CaRhZn (Pnma)

The starting structure is a calculated one from the Open Quantum Materials Database.

Structure relaxed by r2SCAN in our DFT code. Also run on that structure: the hybrid HSE06 (our DFT code). Relaxed separately: PBEsol (our DFT code) and the machine-learned potential SevenNet-0.

Computing times, on virtual CPUs of a shared AMD EPYC server
Method | k-points | One run
r2SCAN (our DFT code) | 5×7×5 | 95 s on 1 CPU
r2SCAN (VASP) | 5×7×5 | not given
PBEsol (our DFT code) | 5×7×5 | 60 s on 1 CPU
rMS-RPBEl (VASP) | 5×7×5 | not given
r2SCAN+SOC (our DFT code) | 5×7×5 | 2.1 min on 2 CPUs
HSE06 (our DFT code) | 5×7×5 | 61 s on 8 CPUs
SevenNet-0 | n/a | under 1 s on 1 CPU
One run is the wall time to compute the 12-atom cell from scratch, at fixed geometry with those k-points, plus any analysis of its bands, orbitals and charges, which differs between methods.

HSE06 tends to make a metal's bands too wide and its moments too large, so a GGA is often nearer to measurement. The density of states is a broadened average over interpolated bands, and can be 20% or more from the value at the Fermi level itself.

The crystal is orthorhombic (Pnma). Its primitive cell in POSCAR format:
CaRhZn
1.0
7.127 0 0
0 4.3822 0
0 0 7.317
Ca Zn Rh
4 4 4
Direct
0.508 0.25 0.6925
0.492 0.75 0.3075
0.992 0.75 0.1925
0.008 0.25 0.8075
0.6788 0.25 0.0892
0.3212 0.75 0.9108
0.8212 0.75 0.5892
0.1788 0.25 0.4108
0.816 0.25 0.4124
0.184 0.75 0.5876
0.684 0.75 0.9124
0.316 0.25 0.0876

At 0 K, PBEsol finds no imaginary vibration at the zone centre.

Property | r2SCAN | HSE06 | PBEsol | SevenNet-0
Formation energy (eV/atom) | −0.474 | n/a | −0.400 | −0.491
Volume per atom (Å³) | 19.04 | n/a | 18.64 | 19.69
Bulk modulus (GPa) | n/a | n/a | 85 | 73
Density of states within 0.4 eV of E_F (states/eV per atom) | 0.40 | 0.33 | 0.43 | n/a
Shear modulus (GPa) | n/a | n/a | 30 | 20
Debye temperature from elasticity (K) | n/a | n/a | 277 | 229
Highest phonon at Γ (cm⁻¹) | n/a | n/a | 223 | 196

It has no band gap in r2SCAN. It has none in HSE06 either.